Relaxed structures: Sr2CuO3

Films of Sr2CuO3 with (001) faces were cut to different thicknesses. Each has the bulk's composition, and bare surfaces. The in-plane lattice was held at the bulk's, and all atoms relaxed.

The (001) surface of Sr2CuO3 (Immm), 6.3 Å film, relaxed in PBEsol (Quantum ESPRESSO):
6
Lattice="3.9133 0 0 0 3.4839 0 0 0 16.8724" pbc="T T F"
O 0 1.742 6.51
Sr 1.957 0 6.604
Cu 0 1.742 8.436
O 1.957 1.742 8.436
Sr 1.957 0 10.269
O 0 1.742 10.362

The (001) surface of Sr2CuO3 (Immm), 12.5 Å film, relaxed in PBEsol (Quantum ESPRESSO):
12
Lattice="3.9133 0 0 0 3.4839 0 0 0 23.1346" pbc="T T F"
O 0 1.742 6.517
Sr 1.957 0 6.609
Cu 0 1.742 8.437
O 1.957 1.742 8.42
Sr 1.957 0 10.278
O 0 1.742 10.379
O 1.957 0 12.756
Sr 0 1.742 12.856
O 0 0 14.715
Cu 1.957 0 14.698
Sr 0 1.742 16.526
O 1.957 0 16.618

The (001) surface of Sr2CuO3 (Immm), 18.8 Å film, relaxed in PBEsol (Quantum ESPRESSO):
18
Lattice="3.9133 0 0 0 3.4839 0 0 0 29.3968" pbc="T T F"
O 0 1.742 6.522
Sr 1.957 0 6.614
Cu 0 1.742 8.441
O 1.957 1.742 8.424
Sr 1.957 0 10.284
O 0 1.742 10.379
O 1.957 0 12.759
Sr 0 1.742 12.863
O 0 0 14.698
Cu 1.957 0 14.698
Sr 0 1.742 16.533
O 1.957 0 16.637
O 0 1.742 19.017
Sr 1.957 0 19.113
Cu 0 1.742 20.956
O 1.957 1.742 20.973
Sr 1.957 0 22.783
O 0 1.742 22.875
